Relaxed structures: GeS

The amount of Al in GeS was varied, by putting it in place of one Ge atom in cells of 32, 16 and 8 atoms. In each cell the atoms and the lattice relaxed.

Al substituting for Ge in GeS (Pnma), 12.5% Al, relaxed in rev-vdW-DF2 (VASP):
16
Lattice="-3.6332 -4.5276 -0.0026 3.6332 -4.5276 -0.0026 0 0.0061 10.0703" pbc="T T T"
Ge 1.035 -7.428 0.994
Ge 0.781 -2.901 0.997
S 2.725 -4.495 1.342
S -0.908 -4.566 1.46
S 0.946 -6.79 3.419
S 0.871 -2.263 3.422
Ge -0.908 -5.219 3.832
Ge 2.725 -5.168 3.75
Ge -2.682 -3.859 6.262
Ge 0.865 -3.859 6.262
S -0.908 -6.811 6.533
S -0.908 -2.307 6.894
S -2.708 -4.578 8.621
S 0.891 -4.578 8.621
Ge -0.908 -6.199 8.901
Al -0.908 -1.373 9.209

Al substituting for Ge in GeS (Pnma), 12.5% Al, relaxed in LDA (GPAW):
16
Lattice="-3.5903 -4.3253 -0.0016 3.5903 -4.3253 -0.0016 0 0.0039 9.7152" pbc="T T T"
Ge 1.026 -7.109 0.922
Ge 0.769 -2.783 0.924
S 2.693 -4.294 1.325
S -0.898 -4.415 1.416
S 0.935 -6.512 3.359
S 0.86 -2.187 3.361
Ge 2.693 -4.927 3.73
Ge -0.898 -4.979 3.79
Ge -2.654 -3.691 5.944
Ge 0.859 -3.691 5.944
S -0.898 -6.482 6.28
S -0.898 -2.154 6.537
S -2.67 -4.342 8.319
S 0.875 -4.342 8.319
Ge -0.898 -5.928 8.647
Al -0.898 -1.337 8.877

Al substituting for Ge in GeS (Pnma), 25% Al, relaxed in rev-vdW-DF2 (VASP) (doubtful):
8
Lattice="-3.5797 0 0 0 -4.7664 0.0032 0 -0.0249 9.5166" pbc="T T T"
Ge -2.685 -3.126 0.68
S -0.895 -4.746 1.345
S -2.685 -2.395 3.147
Ge -0.895 -0.842 3.67
Ge -2.685 -3.968 5.841
S -0.895 -2.461 6.478
S -2.685 -0.137 8.154
Al -0.895 -1.49 8.764

Al substituting for Ge in GeS (Pnma), 25% Al, relaxed in LDA (GPAW):
8
Lattice="-3.5346 0 0 0 -4.6793 -0.0026 0 -0.013 9.1069" pbc="T T T"
Ge -2.651 -3.252 0.453
S -0.884 -4.668 1.383
S -2.651 -2.303 3.137
Ge -0.884 -0.867 3.849
Ge -2.651 -3.749 5.261
S -0.884 -2.368 6.102
S -2.651 -0.142 7.726
Al -0.884 -1.42 8.506
